Crystal record: AgCu2VSe4 (P-42m)

The starting structure is a calculated one, made by putting other elements into a structure from the Materials Project or the Crystallography Open Database and relaxing it with the learned potential PET-OMat.

How was it computed?
We optimised the atoms and lattice with plane-wave HSE06 in our DFT code, keeping the symmetry. For comparison we relaxed it with r2SCAN (our DFT code) and r2SCAN+SOC (our DFT code).

Computing times, on virtual CPUs of a shared AMD EPYC server
Method | k-points | One run
HSE06 (our DFT code) | 4×4×4 | 1.7 min on 2 CPUs
r2SCAN (our DFT code) | 4×4×4 | 48 s on 1 CPU
r2SCAN+SOC (our DFT code) | 4×4×4 | 2.1 min on 1 CPU
mBEEF (VASP) | 4×4×4 | not given
HISS+SOC (our DFT code) | 3×3×3 | 3.7 min on 8 CPUs
One run is the wall time to compute the 8-atom cell from scratch, at fixed geometry with those k-points, plus any analysis of its bands, orbitals and charges, which differs between methods. Semilocal runs correct the energies, forces and stresses of HISS+SOC (our DFT code) for a coarse k-mesh, and a single run's time leaves them out.

Where are the atoms?
The crystal is tetragonal (P-42m). Its primitive cell in JSON:
{"lattice_angstrom": [[5.6972, 0.0, 0.0], [0.0, 5.6972, 0.0], [0.0, 0.0, 6.1665]], "species": ["V", "Cu", "Cu", "Se", "Se", "Se", "Se", "Ag"], "fractional": [[0.0, 0.0, 0.5], [0.5, 0.0, 0.5], [0.0, 0.5, 0.5], [0.2397, 0.2397, 0.2881], [0.2397, 0.7603, 0.7119], [0.7603, 0.7603, 0.2881], [0.7603, 0.2397, 0.7119], [0.0, 0.0, 0.0]]}

What does the calculation predict?
Property | Method and value
Band gap (eV) | HSE06 gives 1.67, r2SCAN gives 0.85, r2SCAN+SOC gives 0.84
Formation energy (eV/atom) | HSE06 gives −0.561, r2SCAN gives −0.523, r2SCAN+SOC gives −0.522
Volume per atom (Å³) | HSE06 gives 25.02, r2SCAN gives 23.96, r2SCAN+SOC gives 23.95
Harmonic-mean hole mass (m_e) | r2SCAN gives 0.64, r2SCAN+SOC gives 0.63

In HSE06 the gap is indirect. Local-orbital BLYP in the program SIESTA disagrees on the volume per atom, giving 27.62 Å³.

What is known of its stability?
At 0 K, HSE06 finds no imaginary vibration at the zone centre.